Relaxed structures: BeCd2SeTe2

Films of BeCd2SeTe2 with (100) faces were cut to different thicknesses. Each has the bulk's composition, and bare surfaces. Indices refer to the conventional cell of the ordered crystal (I-4m2). The in-plane lattice was held at the bulk's, and all atoms relaxed.

BeCd2SeTe2 (I-4m2), relaxed in HSE06 (our DFT code):
{"group": "I-4m2", "cell": {"a": 4.271, "c": 18.807}, "sites": [["Be", "2b", 0, 0, 0.5], ["Cd", "4e", 0, 0, 0.1661], ["Se", "2d", 0, 0.5, 0.75], ["Te", "4f", 0, 0.5, 0.0694]]}

BeCd2SeTe2 (I-4m2), relaxed in MS0 (VASP):
{"group": "I-4m2", "cell": {"a": 4.265, "c": 18.78}, "sites": [["Be", "2b", 0, 0, 0.5], ["Cd", "4e", 0, 0, 0.1658], ["Se", "2d", 0, 0.5, 0.75], ["Te", "4f", 0, 0.5, 0.0699]]}

The (100) surface of BeCd2SeTe2 (I-4m2), 4.2 Å film, relaxed in HSE06 (our DFT code):
12
Lattice="4.2706 0 0 0 18.8066 0 0 0 15.1209" pbc="T T F"
Te 0 7.807 6.019
Se 0 14.014 6.238
Te 0 1.022 6.665
Cd 2.135 12.788 7.057
Cd 2.135 6.539 7.198
Be 2.135 0.145 7.534
Be 0 9.549 7.587
Cd 0 15.942 7.923
Cd 0 3.384 8.064
Te 2.135 10.426 8.456
Se 2.135 4.61 8.883
Te 2.135 17.21 9.102

The (100) surface of BeCd2SeTe2 (I-4m2), 4.2 Å film, relaxed in PBEsol (our DFT code):
12
Lattice="4.2367 0 0 0 18.6079 0 0 0 15.1209" pbc="T T F"
Te 0 7.818 6.165
Se 0 13.765 6.331
Te 0 1.019 6.393
Cd 2.118 12.61 7.248
Be 2.118 0.171 7.301
Cd 2.118 6.486 7.255
Be 0 9.475 7.819
Cd 0 3.306 7.873
Cd 0 15.79 7.866
Te 2.118 10.323 8.728
Se 2.118 4.461 8.79
Te 2.118 17.122 8.956

The (100) surface of BeCd2SeTe2 (I-4m2), 4.2 Å film, relaxed in r2SCAN (our DFT code):
12
Lattice="4.2754 0 0 0 18.8111 0 0 0 15.1209" pbc="T T F"
Te 0 7.801 6.024
Se 0 14.009 6.234
Te 0 1.028 6.651
Cd 2.138 12.8 7.078
Cd 2.138 6.539 7.21
Be 2.138 0.148 7.527
Be 0 9.553 7.593
Cd 0 15.944 7.911
Cd 0 3.395 8.043
Te 2.138 10.433 8.47
Se 2.138 4.604 8.887
Te 2.138 17.207 9.097

The (100) surface of BeCd2SeTe2 (I-4m2), 4.2 Å film, relaxed in MS0 (VASP):
12
Lattice="4.2647 0 0 0 18.7794 0 0 0 15.1209" pbc="T T F"
Te 0 7.782 6.034
Se 0 13.995 6.222
Te 0 1.04 6.662
Cd 2.132 12.773 7.061
Cd 2.132 6.511 7.19
Be 2.132 0.152 7.53
Be 0 9.542 7.591
Cd 0 15.901 7.931
Cd 0 3.383 8.06
Te 2.132 10.429 8.459
Se 2.132 4.606 8.899
Te 2.132 17.172 9.087

The (100) surface of BeCd2SeTe2 (I-4m2), 6.4 Å film, relaxed in HSE06 (our DFT code):
18
Lattice="4.2706 0 0 0 18.8066 0 0 0 17.2418" pbc="T T F"
Te 0 1.237 6.237
Se 0 14.14 6.328
Te 0 8.077 6.437
Be 2.135 0.249 6.931
Cd 2.135 12.782 6.858
Cd 2.135 6.456 6.965
Cd 0 2.779 8.621
Se 2.135 4.426 8.621
Be 0 9.212 8.621
Te 2.135 10.602 8.621
Cd 0 15.482 8.621
Te 2.135 17.369 8.621
Be 2.135 0.249 10.311
Cd 2.135 6.456 10.277
Cd 2.135 12.782 10.383
Te 0 8.077 10.804
Se 0 14.14 10.914
Te 0 1.237 11.005

The (100) surface of BeCd2SeTe2 (I-4m2), 6.4 Å film, relaxed in PBEsol (our DFT code):
18
Lattice="4.2367 0 0 0 18.6079 0 0 0 17.2418" pbc="T T F"
Te 0 1.236 6.231
Se 0 14.011 6.328
Te 0 7.987 6.442
Be 2.118 0.257 6.95
Cd 2.118 12.676 6.918
Cd 2.118 6.385 7.021
Cd 0 2.709 8.621
Se 2.118 4.338 8.621
Be 0 9.103 8.621
Te 2.118 10.481 8.621
Cd 0 15.307 8.621
Te 2.118 17.17 8.621
Cd 2.118 6.385 10.221
Be 2.118 0.257 10.292
Cd 2.118 12.676 10.324
Te 0 7.987 10.8
Se 0 14.011 10.913
Te 0 1.236 11.01

The (100) surface of BeCd2SeTe2 (I-4m2), 6.4 Å film, relaxed in r2SCAN (our DFT code):
18
Lattice="4.2754 0 0 0 18.8111 0 0 0 17.2418" pbc="T T F"
Te 0 1.242 6.222
Se 0 14.157 6.325
Te 0 8.064 6.432
Be 2.138 0.251 6.923
Cd 2.138 12.811 6.885
Cd 2.138 6.451 6.991
Cd 0 2.756 8.621
Se 2.138 4.401 8.621
Be 0 9.207 8.621
Te 2.138 10.611 8.621
Cd 0 15.488 8.621
Te 2.138 17.373 8.621
Be 2.138 0.251 10.319
Cd 2.138 6.451 10.251
Cd 2.138 12.811 10.357
Te 0 8.064 10.809
Se 0 14.157 10.917
Te 0 1.242 11.02

The (100) surface of BeCd2SeTe2 (I-4m2), 6.4 Å film, relaxed in MS0 (VASP):
18
Lattice="4.2647 0 0 0 18.7794 0 0 0 17.2418" pbc="T T F"
Te 0 1.238 6.241
Se 0 14.112 6.32
Te 0 8.079 6.44
Be 2.132 0.227 6.927
Cd 2.132 12.761 6.885
Cd 2.132 6.479 6.991
Cd 0 2.763 8.621
Se 2.132 4.427 8.621
Be 0 9.211 8.621
Te 2.132 10.589 8.621
Cd 0 15.441 8.621
Te 2.132 17.315 8.621
Be 2.132 0.227 10.314
Cd 2.132 6.479 10.251
Cd 2.132 12.761 10.357
Te 0 8.079 10.801
Se 0 14.112 10.921
Te 0 1.238 11.001

The (100) surface of BeCd2SeTe2 (I-4m2), 8.5 Å film, relaxed in HSE06 (our DFT code):
24
Lattice="4.2706 0 0 0 18.8066 0 0 0 19.3627" pbc="T T F"
Se 0 14.295 6.23
Te 0 7.99 6.284
Te 0 1.136 6.36
Cd 2.135 12.953 6.826
Cd 2.135 6.491 7.109
Be 2.135 0.229 7.165
Be 0 9.313 8.304
Te 2.135 10.666 8.395
Cd 0 15.598 8.495
Cd 0 2.867 8.576
Se 2.135 4.482 8.744
Te 2.135 17.419 8.915
Te 0 8.015 10.448
Se 0 13.885 10.619
Cd 2.135 12.27 10.787
Cd 2.135 6.194 10.868
Te 0 1.263 10.967
Be 2.135 18.716 11.059
Be 0 9.632 12.198
Cd 0 15.894 12.254
Cd 0 3.55 12.537
Te 2.135 10.539 13.003
Se 2.135 4.891 13.133
Te 2.135 17.393 13.079

The (100) surface of BeCd2SeTe2 (I-4m2), 8.5 Å film, relaxed in PBEsol (our DFT code):
24
Lattice="4.2367 0 0 0 18.6079 0 0 0 19.3627" pbc="T T F"
Te 0 7.879 6.279
Se 0 14.192 6.258
Te 0 1.129 6.376
Cd 2.118 12.871 6.9
Be 2.118 0.236 7.204
Cd 2.118 6.416 7.164
Be 0 9.208 8.284
Te 2.118 10.549 8.377
Cd 0 15.43 8.539
Cd 0 2.801 8.606
Se 2.118 4.4 8.758
Te 2.118 17.231 8.951
Te 0 7.927 10.412
Se 0 13.704 10.605
Cd 2.118 6.126 10.824
Cd 2.118 12.105 10.757
Te 0 1.245 10.985
Be 2.118 18.512 11.078
Be 0 9.54 12.158
Cd 0 15.72 12.198
Cd 0 3.567 12.463
Te 2.118 10.433 12.986
Se 2.118 4.888 13.104
Te 2.118 17.183 13.084

The (100) surface of BeCd2SeTe2 (I-4m2), 8.5 Å film, relaxed in r2SCAN (our DFT code):
24
Lattice="4.2754 0 0 0 18.8111 0 0 0 19.3627" pbc="T T F"
Se 0 14.329 6.228
Te 0 7.964 6.267
Te 0 1.138 6.358
Cd 2.138 13 6.853
Cd 2.138 6.485 7.134
Be 2.138 0.227 7.169
Be 0 9.312 8.278
Te 2.138 10.677 8.369
Cd 0 15.601 8.51
Cd 0 2.849 8.589
Se 2.138 4.463 8.754
Te 2.138 17.418 8.927
Te 0 8.013 10.436
Se 0 13.868 10.609
Cd 2.138 12.254 10.773
Cd 2.138 6.195 10.853
Te 0 1.271 10.994
Be 2.138 18.717 11.085
Be 0 9.632 12.194
Cd 0 15.89 12.229
Cd 0 3.595 12.51
Te 2.138 10.543 13.004
Se 2.138 4.923 13.134
Te 2.138 17.369 13.096

The (100) surface of BeCd2SeTe2 (I-4m2), 8.5 Å film, relaxed in MS0 (VASP):
24
Lattice="4.2647 0 0 0 18.7794 0 0 0 19.3627" pbc="T T F"
Te 0 1.132 6.322
Te 0 8.012 6.304
Se 0 14.259 6.254
Cd 2.132 12.925 6.88
Be 2.132 0.208 7.129
Cd 2.132 6.506 7.085
Be 0 9.306 8.348
Te 2.132 10.659 8.449
Cd 0 2.859 8.524
Cd 0 15.564 8.519
Se 2.132 4.48 8.7
Te 2.132 17.376 8.893
Te 0 7.987 10.47
Se 0 13.87 10.663
Cd 2.132 6.174 10.844
Cd 2.132 12.249 10.839
Te 0 1.269 10.913
Be 2.132 18.695 11.014
Be 0 9.598 12.233
Cd 0 15.896 12.277
Cd 0 3.536 12.482
Te 2.132 10.521 13.041
Se 2.132 4.869 13.109
Te 2.132 17.402 13.059

The (100) surface of BeCd2SeTe2 (I-4m2), 10.6 Å film, relaxed in HSE06 (our DFT code):
30
Lattice="4.2706 0 0 0 18.8066 0 0 0 21.4836" pbc="T T F"
Te 0 1.187 6.189
Se 0 14.191 6.285
Te 0 8.15 6.452
Cd 2.135 12.866 6.881
Be 2.135 0.26 6.977
Cd 2.135 6.588 7.085
Cd 0 2.909 8.418
Cd 0 15.583 8.514
Se 2.135 4.509 8.607
Be 0 9.317 8.584
Te 2.135 10.662 8.567
Te 2.135 17.42 8.7
Te 0 1.279 10.742
Cd 2.135 6.126 10.742
Te 0 8.009 10.742
Cd 2.135 12.463 10.742
Se 0 14.069 10.742
Be 2.135 18.764 10.742
Te 2.135 17.42 12.784
Se 2.135 4.509 12.877
Be 0 9.317 12.9
Te 2.135 10.662 12.916
Cd 0 15.583 12.969
Cd 0 2.909 13.065
Cd 2.135 6.588 14.399
Be 2.135 0.26 14.506
Cd 2.135 12.866 14.602
Te 0 8.15 15.032
Se 0 14.191 15.199
Te 0 1.187 15.295

The (100) surface of BeCd2SeTe2 (I-4m2), 10.6 Å film, relaxed in PBEsol (our DFT code):
30
Lattice="4.2367 0 0 0 18.6079 0 0 0 21.4836" pbc="T T F"
Te 0 1.195 6.198
Se 0 14.056 6.308
Te 0 8.062 6.476
Be 2.118 0.279 7.006
Cd 2.118 12.759 6.964
Cd 2.118 6.526 7.163
Cd 0 2.859 8.438
Cd 0 15.412 8.536
Se 2.118 4.437 8.635
Be 0 9.212 8.605
Te 2.118 10.544 8.59
Te 2.118 17.227 8.71
Te 0 1.257 10.742
Cd 2.118 6.048 10.742
Te 0 7.912 10.742
Cd 2.118 12.333 10.742
Se 0 13.921 10.742
Be 2.118 18.557 10.742
Se 2.118 4.437 12.849
Te 2.118 17.227 12.774
Be 0 9.212 12.879
Te 2.118 10.544 12.894
Cd 0 15.412 12.947
Cd 0 2.859 13.046
Cd 2.118 6.526 14.32
Be 2.118 0.279 14.477
Cd 2.118 12.759 14.52
Te 0 8.062 15.007
Se 0 14.056 15.175
Te 0 1.195 15.285

The (100) surface of BeCd2SeTe2 (I-4m2), 10.6 Å film, relaxed in r2SCAN (our DFT code):
30
Lattice="4.2754 0 0 0 18.8111 0 0 0 21.4836" pbc="T T F"
Te 0 1.194 6.174
Se 0 14.207 6.282
Te 0 8.138 6.441
Cd 2.138 12.898 6.91
Be 2.138 0.264 6.968
Cd 2.138 6.59 7.114
Cd 0 2.902 8.413
Cd 0 15.584 8.519
Se 2.138 4.496 8.612
Be 0 9.316 8.573
Te 2.138 10.671 8.563
Te 2.138 17.418 8.693
Te 0 1.286 10.742
Cd 2.138 6.117 10.742
Te 0 7.999 10.742
Cd 2.138 12.466 10.742
Se 0 14.069 10.742
Be 2.138 18.766 10.742
Te 2.138 17.418 12.791
Se 2.138 4.496 12.872
Be 0 9.316 12.91
Te 2.138 10.671 12.92
Cd 0 15.584 12.964
Cd 0 2.902 13.07
Cd 2.138 6.59 14.37
Be 2.138 0.264 14.516
Cd 2.138 12.898 14.574
Te 0 8.138 15.043
Se 0 14.207 15.201
Te 0 1.194 15.309

The (100) surface of BeCd2SeTe2 (I-4m2), 10.6 Å film, relaxed in MS0 (VASP):
30
Lattice="4.2647 0 0 0 18.7794 0 0 0 21.4836" pbc="T T F"
Te 0 1.201 6.185
Se 0 14.17 6.286
Te 0 8.14 6.47
Cd 2.132 12.848 6.907
Be 2.132 0.256 6.971
Cd 2.132 6.592 7.107
Cd 0 2.884 8.426
Cd 0 15.561 8.517
Se 2.132 4.499 8.612
Be 0 9.311 8.6
Te 2.132 10.655 8.575
Te 2.132 17.383 8.697
Te 0 1.271 10.742
Cd 2.132 6.127 10.742
Te 0 7.995 10.742
Cd 2.132 12.442 10.742
Se 0 14.05 10.742
Be 2.132 18.722 10.742
Te 2.132 17.383 12.787
Se 2.132 4.499 12.872
Be 0 9.311 12.884
Te 2.132 10.655 12.909
Cd 0 15.561 12.966
Cd 0 2.884 13.057
Cd 2.132 6.592 14.377
Be 2.132 0.256 14.512
Cd 2.132 12.848 14.577
Te 0 8.14 15.013
Se 0 14.17 15.198
Te 0 1.201 15.298
